Relaxed structures: Y2Sc4InN7

One point defect at a time was put into Y2Sc4InN7: Y-on-Sc antisite (site 2 of 2); Y vacancy. The perfect cell has 42 atoms. Its lattice was held, and the atoms relaxed.

A neutral Y-on-Sc antisite (site 2 of 2) in Y2Sc4InN7 (C2/m), 42-atom cell, relaxed in r2SCAN:
42
Lattice="2.9922 0 -7.4357 -7.1559 -4.9365 -0.0199 -7.1559 4.9365 -0.0199" pbc="T T T"
N -4.166 -3.295 -7.447
N -4.166 0.004 -7.447
N -4.235 3.291 -7.441
Sc -6.466 -3.302 -6.915
Sc -6.466 0.011 -6.915
Sc -6.473 3.291 -6.928
N -1.471 -1.646 -6.423
N -8.614 0.047 -6.391
N -1.458 1.598 -6.371
Y -3.783 -1.646 -5.827
Y -10.953 0.011 -5.835
Y -3.797 1.634 -5.815
N -6.124 -1.646 -5.371
N 1.029 -0.002 -5.366
N -6.127 1.647 -5.386
Sc -8.28 -1.646 -4.795
Sc -1.126 0.001 -4.81
Sc -8.282 1.644 -4.83
N -3.321 -3.283 -4.176
N -3.321 -0.008 -4.176
N -3.33 3.291 -4.174
In -5.676 3.291 -3.76
In -5.659 -3.287 -3.732
In -5.659 -0.004 -3.732
N -8 -3.286 -3.298
N -8 -0.005 -3.298
N -7.989 3.291 -3.296
Sc -3.032 -1.646 -2.663
Sc -10.172 0.012 -2.688
Sc -3.016 1.633 -2.669
N -12.367 0.055 -2.169
N -5.181 -1.646 -2.082
N -5.211 1.591 -2.149
Y -7.556 1.634 -1.651
Y -7.523 -1.646 -1.638
Y -0.4 0.012 -1.631
N -9.784 -1.646 -1.071
N -9.853 1.64 -1.067
N -2.697 0.005 -1.047
Y -4.862 3.291 -0.562
Sc -4.829 -3.264 -0.548
Sc -4.829 -0.027 -0.548

A neutral Y-on-Sc antisite (site 2 of 2) in Y2Sc4InN7 (C2/m), 42-atom cell, relaxed in PBEsol:
42
Lattice="2.969 0 -7.3803 -7.1113 -4.9059 -0.0242 -7.1113 4.9059 -0.0242" pbc="T T T"
N -4.145 -3.274 -7.397
N -4.145 0.004 -7.397
N -4.213 3.271 -7.39
Sc -6.426 -3.281 -6.873
Sc -6.426 0.01 -6.873
Sc -6.435 3.271 -6.885
N -1.469 -1.635 -6.373
N -8.567 0.046 -6.348
N -1.456 1.589 -6.324
Y -3.767 -1.635 -5.783
Y -10.892 0.01 -5.795
Y -3.781 1.625 -5.771
N -6.094 -1.635 -5.351
N -6.097 1.637 -5.364
N 1.014 -0.002 -5.339
Sc -8.24 -1.635 -4.774
Sc -1.129 0 -4.78
Sc -8.241 1.636 -4.804
N -3.294 -3.262 -4.15
N -3.294 -0.008 -4.15
N -3.303 3.271 -4.148
In -5.627 -3.266 -3.711
In -5.627 -0.004 -3.711
In -5.642 3.271 -3.736
N -7.96 -3.265 -3.277
N -7.96 -0.005 -3.277
N -7.95 3.271 -3.274
Sc -10.102 0.012 -2.668
Sc -3.008 -1.635 -2.638
Sc -2.991 1.623 -2.644
N -5.145 -1.635 -2.057
N -12.286 0.056 -2.149
N -5.175 1.579 -2.125
Y -7.471 -1.635 -1.637
Y -0.394 0.011 -1.623
Y -7.506 1.624 -1.647
N -9.722 -1.635 -1.074
N -9.789 1.63 -1.068
N -2.678 0.005 -1.044
Y -4.834 3.271 -0.559
Sc -4.804 -3.246 -0.543
Sc -4.804 -0.025 -0.543

A neutral Y-on-Sc antisite (site 2 of 2) in Y2Sc4InN7 (C2/m), 42-atom cell, relaxed in r2SCAN+rVV10:
42
Lattice="2.9857 0 -7.419 -7.141 -4.9253 -0.0202 -7.141 4.9253 -0.0202" pbc="T T T"
N -4.157 -3.287 -7.431
N -4.157 0.004 -7.431
N -4.228 3.284 -7.424
Sc -6.451 -3.294 -6.901
Sc -6.451 0.011 -6.901
Sc -6.459 3.284 -6.914
N -1.47 -1.642 -6.407
N -8.597 0.047 -6.377
N -1.456 1.595 -6.357
Y -3.776 -1.642 -5.813
Y -10.931 0.011 -5.82
Y -3.79 1.631 -5.8
N -6.112 -1.642 -5.362
N 1.027 -0.002 -5.354
N -6.114 1.643 -5.375
Sc -8.265 -1.642 -4.788
Sc -1.125 0 -4.8
Sc -8.266 1.641 -4.82
N -3.314 -3.276 -4.166
N -3.314 -0.008 -4.166
N -3.323 3.284 -4.164
In -5.663 3.284 -3.751
In -5.648 -3.279 -3.725
In -5.648 -0.004 -3.725
N -7.983 -3.278 -3.292
N -7.983 -0.005 -3.292
N -7.973 3.284 -3.289
Sc -3.025 -1.642 -2.655
Sc -10.15 0.012 -2.681
Sc -3.009 1.63 -2.661
N -12.341 0.055 -2.164
N -5.17 -1.642 -2.078
N -5.2 1.587 -2.144
Y -7.506 -1.642 -1.637
Y -0.399 0.012 -1.629
Y -7.54 1.63 -1.649
N -9.763 -1.642 -1.07
N -9.832 1.636 -1.065
N -2.691 0.005 -1.045
Y -4.854 3.284 -0.56
Sc -4.822 -3.258 -0.546
Sc -4.822 -0.026 -0.546

A neutral Y vacancy in Y2Sc4InN7 (C2/m), 42-atom cell, relaxed in r2SCAN:
41
Lattice="2.9922 0 -7.4357 -7.1559 -4.9365 -0.0199 -7.1559 4.9365 -0.0199" pbc="T T T"
N -4.15 0 -7.452
Sc -6.449 0 -6.957
Sc -6.431 -3.326 -6.884
Sc -6.431 3.326 -6.884
N -8.503 0 -6.468
N -1.487 -1.677 -6.407
N -1.487 1.677 -6.407
Y -3.79 -1.742 -5.826
Y -3.79 1.742 -5.826
N -6.115 -1.663 -5.373
N -6.115 1.663 -5.373
N 0.922 0 -5.344
Sc -8.35 -1.6 -4.869
Sc -8.35 1.6 -4.869
Sc -1.16 0 -4.766
N -3.336 0 -4.174
N -3.308 -3.211 -4.073
N -3.308 3.211 -4.073
In -5.616 -3.351 -3.802
In -5.632 0 -3.76
In -5.616 3.351 -3.802
N -8.015 0 -3.352
N -7.992 -3.304 -3.302
N -7.992 3.304 -3.302
Sc -10.234 0 -2.779
Sc -3.037 -1.652 -2.619
Sc -3.037 1.652 -2.619
N -5.189 -1.619 -2.077
N -12.351 0 -2.105
N -5.189 1.619 -2.077
Y -7.527 -1.643 -1.69
Y -7.527 1.643 -1.69
Y -0.35 0 -1.531
N -9.85 -1.649 -1.059
N -9.85 1.649 -1.059
N -2.689 0 -0.991
Sc -4.851 -3.324 -0.512
Sc -4.853 0 -0.531
Sc -4.851 3.324 -0.512
N -7.189 -3.197 -0.112
N -7.189 3.197 -0.112

A neutral Y vacancy in Y2Sc4InN7 (C2/m), 42-atom cell, relaxed in PBEsol:
41
Lattice="2.969 0 -7.3803 -7.1113 -4.9059 -0.0242 -7.1113 4.9059 -0.0242" pbc="T T T"
N -4.129 0 -7.399
Sc -6.412 0 -6.912
Sc -6.394 -3.302 -6.843
Sc -6.394 3.302 -6.843
N -1.484 -1.665 -6.36
N -8.46 0 -6.423
N -1.484 1.665 -6.36
Y -3.774 -1.727 -5.783
Y -3.774 1.727 -5.783
N -6.087 -1.651 -5.35
N 0.915 0 -5.319
N -6.087 1.651 -5.35
Sc -8.307 -1.591 -4.841
Sc -8.307 1.591 -4.841
Sc -1.16 0 -4.74
N -3.309 0 -4.151
N -3.282 -3.192 -4.049
N -3.282 3.192 -4.049
In -5.582 -3.33 -3.778
In -5.582 3.33 -3.778
In -5.6 0 -3.736
N -7.952 -3.284 -3.281
N -7.977 0 -3.33
N -7.952 3.284 -3.281
Sc -10.166 0 -2.754
Sc -3.013 -1.641 -2.598
Sc -3.013 1.641 -2.598
N -5.153 -1.61 -2.052
N -12.271 0 -2.081
N -5.153 1.61 -2.052
Y -7.477 -1.632 -1.684
Y -7.477 1.632 -1.684
Y -0.347 0 -1.528
N -9.787 -1.637 -1.06
N -9.787 1.637 -1.06
N -2.67 0 -0.99
Sc -4.825 -3.301 -0.511
Sc -4.825 0 -0.527
Sc -4.825 3.301 -0.511
N -7.144 -3.177 -0.115
N -7.144 3.177 -0.115

A neutral Y vacancy in Y2Sc4InN7 (C2/m), 42-atom cell, relaxed in r2SCAN+rVV10:
41
Lattice="2.9857 0 -7.419 -7.141 -4.9253 -0.0202 -7.141 4.9253 -0.0202" pbc="T T T"
N -4.142 0 -7.435
Sc -6.415 -3.318 -6.869
Sc -6.434 0 -6.941
Sc -6.415 3.318 -6.869
N -8.491 0 -6.453
N -1.484 -1.671 -6.393
N -1.484 1.671 -6.393
Y -3.783 -1.737 -5.811
Y -3.783 1.737 -5.811
N -6.104 -1.658 -5.362
N -6.104 1.658 -5.362
N 0.925 0 -5.333
Sc -8.335 -1.597 -4.859
Sc -8.335 1.597 -4.859
Sc -1.158 0 -4.76
N -3.329 0 -4.165
N -3.301 -3.206 -4.065
N -3.301 3.206 -4.065
In -5.604 -3.343 -3.793
In -5.622 0 -3.752
In -5.604 3.343 -3.793
N -7.975 -3.296 -3.297
N -7.998 0 -3.344
N -7.975 3.296 -3.297
Sc -10.212 0 -2.77
Sc -3.03 -1.648 -2.612
Sc -3.03 1.648 -2.612
N -5.179 -1.616 -2.073
N -12.325 0 -2.1
N -5.179 1.616 -2.073
Y -7.511 -1.639 -1.688
Y -7.511 1.639 -1.688
Y -0.349 0 -1.531
N -9.828 -1.645 -1.057
N -9.828 1.645 -1.057
N -2.683 0 -0.992
Sc -4.845 -3.316 -0.511
Sc -4.845 0 -0.529
Sc -4.845 3.316 -0.511
N -7.172 -3.192 -0.11
N -7.172 3.192 -0.11
